Th2PdAu3 (P-6m2)

Th2PdAu3 was modelled from ThNi2 (P6/mmm) by replacing Ni by Au, then replacing 25% of the Au by Co in an ordered pattern, then replacing Co by Pd.

How was it computed?
The geometry is from r2SCAN (500 eV cutoff) under symmetry constraints. Values from PBEsol and the machine-learned potential MACE-MPA-0 follow a separate relaxation.

Computing times, on virtual CPUs of a shared Intel Xeon (Granite Rapids) server
Method | k-points | One run
r2SCAN | 9×9×5 | 1.7 min on 1 CPU
PBEsol | 9×9×5 | 70 s on 1 CPU
r2SCAN+rVV10 | 9×9×5 | 60 s on 1 CPU
MACE-MPA-0 | n/a | under 1 s on 1 CPU
One run is the wall time to compute the 6-atom cell from scratch, at fixed geometry with those k-points, plus any analysis of its bands, orbitals and charges, which differs between methods.

The density of states is a broadened average over interpolated bands, and can be 20% or more from the value at the Fermi level itself.

Where are the atoms?
data_Th2PdAu3
_symmetry_space_group_name_H-M 'P-6m2'
_symmetry_Int_Tables_number 187
_cell_length_a 4.722
_cell_length_b 4.722
_cell_length_c 6.976
_cell_angle_alpha 90
_cell_angle_beta 90
_cell_angle_gamma 120
loop_
_atom_site_label
_atom_site_fract_x
_atom_site_fract_y
_atom_site_fract_z
Pd1 0.3333 0.6667 0
Au1 0.3333 0.6667 0.5
Au2 0.6667 0.3333 0
Au3 0.6667 0.3333 0.5
Th1 0 0 0.2462

What does the calculation predict?
Formation energy (eV/atom): r2SCAN gives −0.779, PBEsol gives −0.725, MACE-MPA-0 gives −0.731
Volume per atom (Å³): r2SCAN gives 22.45, PBEsol gives 21.60, MACE-MPA-0 gives 22.68
Bulk modulus (GPa): MACE-MPA-0 gives 107
Density of states at E_F (states/eV per atom): r2SCAN gives 0.71, PBEsol gives 0.78

It has no band gap in r2SCAN, and the states at the Fermi level are mainly Th d.

What is known of its stability?
At 0 K, MACE-MPA-0 finds it unstable, with imaginary vibration in a supercell of 48 atoms (down to 33i cm⁻¹).